Relaxed structures: WMoSTe3

A uniaxial stress strained WMoSTe3 along [1-100]. Positive strain is tensile. Indices refer to the conventional cell of the ordered crystal (P3m1). The atoms and the rest of the lattice relaxed, so that the only stress is the imposed one.

WMoSTe3 (P3m1), -2% uniaxial strain along [1-100], relaxed in rVV10:
{"group": "Cm", "cell": {"a": 5.928, "b": 3.509, "c": 13.871, "beta": 90.0}, "sites": [["Mo", "2a", 0.3336, 0, 0.2574], ["S", "2a", 0.3311, 0, 0.626], ["Te", "2a", 0.169, 0.5, 0.3929], ["Te", "2a", 0.169, 0.5, 0.1225], ["Te", "2a", 0.3312, 0, 0.8693], ["W", "2a", 0.1662, 0.5, 0.7319]]}

WMoSTe3 (P3m1), -1% uniaxial strain along [1-100], relaxed in rVV10:
{"group": "Cm", "cell": {"a": 5.989, "b": 3.5, "c": 13.842, "beta": 90.01}, "sites": [["Mo", "2a", 0.3341, 0, 0.2573], ["S", "2a", 0.3315, 0, 0.6261], ["Te", "2a", 0.1684, 0.5, 0.1225], ["Te", "2a", 0.1685, 0.5, 0.3928], ["Te", "2a", 0.3317, 0, 0.8693], ["W", "2a", 0.1658, 0.5, 0.7319]]}

WMoSTe3 (P3m1), +1% uniaxial strain along [1-100], relaxed in rVV10:
{"group": "Cm", "cell": {"a": 6.109, "b": 3.485, "c": 13.79, "beta": 90.02}, "sites": [["Mo", "2a", 0.1673, 0.5, 0.2574], ["S", "2a", 0.1651, 0.5, 0.6263], ["Te", "2a", 0.1653, 0.5, 0.869], ["Te", "2a", 0.3348, 0, 0.1229], ["Te", "2a", 0.335, 0, 0.3925], ["W", "2a", 0.3326, 0, 0.7319]]}

WMoSTe3 (P3m1), +2% uniaxial strain along [1-100], relaxed in rVV10:
{"group": "Cm", "cell": {"a": 6.17, "b": 3.478, "c": 13.76, "beta": 90.01}, "sites": [["Mo", "2a", 0.1672, 0.5, 0.2574], ["S", "2a", 0.1643, 0.5, 0.6264], ["Te", "2a", 0.1645, 0.5, 0.8689], ["Te", "2a", 0.3357, 0, 0.123], ["Te", "2a", 0.3357, 0, 0.3924], ["W", "2a", 0.3325, 0, 0.7319]]}

WMoSTe3 (P3m1), +2% uniaxial strain along [1-100], other dimensions held, relaxed in rVV10:
{"group": "Cm", "cell": {"a": 6.17, "b": 3.492, "c": 13.817, "beta": 90.0}, "sites": [["Mo", "2a", 0.1676, 0.5, 0.2574], ["S", "2a", 0.1643, 0.5, 0.627], ["Te", "2a", 0.1645, 0.5, 0.8683], ["Te", "2a", 0.3357, 0, 0.3918], ["Te", "2a", 0.3357, 0, 0.1237], ["W", "2a", 0.3322, 0, 0.7319]]}
